Relaxed structures: Ti4CN

Superlattices of Ti4CN and Hf4CN were built with (110) interfaces. Each has n planes of Ti and then n of Hf, and n was varied. Each stands free: its atoms and lattice relaxed, so the two kinds of layer share one in-plane lattice. The two pure crystals are given unstrained, in the same structure.

Hf4CN (I-4m2), relaxed in PBEsol (GPAW):
{"group": "I-4m2", "cell": {"a": 4.487, "c": 9.409}, "sites": [["C", "2c", 0, 0.5, 0.25], ["Hf", "4e", 0, 0, 0.2359], ["Hf", "4f", 0, 0.5, 0.0129], ["N", "2a", 0, 0, 0]]}
